Relaxed structures: AuSn4

In AuSn4, a fraction x of the Au atoms was replaced by Ag. Every composition used one cell of 10 atoms with 2 of these sites, and the atoms and the lattice relaxed.

AuSn4 (Ccce), relaxed in vdW-DF3-opt2 (Quantum ESPRESSO):
{"group": "Ccce", "origin": 2, "cell": {"a": 6.629, "b": 11.894, "c": 6.512}, "sites": [["Au", "4b", 0, 0.25, 0.75], ["Sn", "16i", 0.1645, 0.1191, 0.0839]]}

AuSn4 (Ccce), relaxed in vdW-DF (SIESTA):
{"group": "Ccce", "origin": 2, "cell": {"a": 6.898, "b": 12.207, "c": 6.787}, "sites": [["Au", "4b", 0, 0.25, 0.75], ["Sn", "16i", 0.165, 0.121, 0.0855]]}

AgAuSn8 (C222), relaxed in r2SCAN (VASP):
{"group": "C222", "cell": {"a": 6.583, "b": 11.975, "c": 6.488}, "sites": [["Ag", "2a", 0, 0, 0], ["Au", "2c", 0, 0.5, 0.5], ["Sn", "8l", 0.1661, 0.368, 0.1673], ["Sn", "8l", 0.1681, 0.1322, 0.6657]]}

AgAuSn8 (C222), relaxed in vdW-DF3-opt2 (Quantum ESPRESSO):
{"group": "C222", "cell": {"a": 6.637, "b": 11.881, "c": 6.514}, "sites": [["Ag", "2a", 0, 0, 0], ["Au", "2c", 0, 0.5, 0.5], ["Sn", "8l", 0.1639, 0.3686, 0.1672], ["Sn", "8l", 0.1653, 0.1314, 0.666]]}

AgAuSn8 (C222), relaxed in vdW-DF (SIESTA):
{"group": "C222", "cell": {"a": 6.927, "b": 12.193, "c": 6.801}, "sites": [["Ag", "2a", 0, 0, 0], ["Au", "2c", 0, 0.5, 0.5], ["Sn", "8l", 0.1631, 0.3703, 0.1663], ["Sn", "8l", 0.1662, 0.1296, 0.6633]]}

AgSn4 (Ccce), relaxed in vdW-DF3-opt2 (Quantum ESPRESSO):
{"group": "Ccce", "origin": 2, "cell": {"a": 6.634, "b": 11.887, "c": 6.516}, "sites": [["Ag", "4b", 0, 0.25, 0.75], ["Sn", "16i", 0.1649, 0.1181, 0.0826]]}

AgSn4 (Ccce), relaxed in vdW-DF (SIESTA):
{"group": "Ccce", "origin": 2, "cell": {"a": 6.907, "b": 12.328, "c": 6.776}, "sites": [["Ag", "4b", 0, 0.25, 0.75], ["Sn", "16i", 0.1656, 0.1186, 0.0831]]}
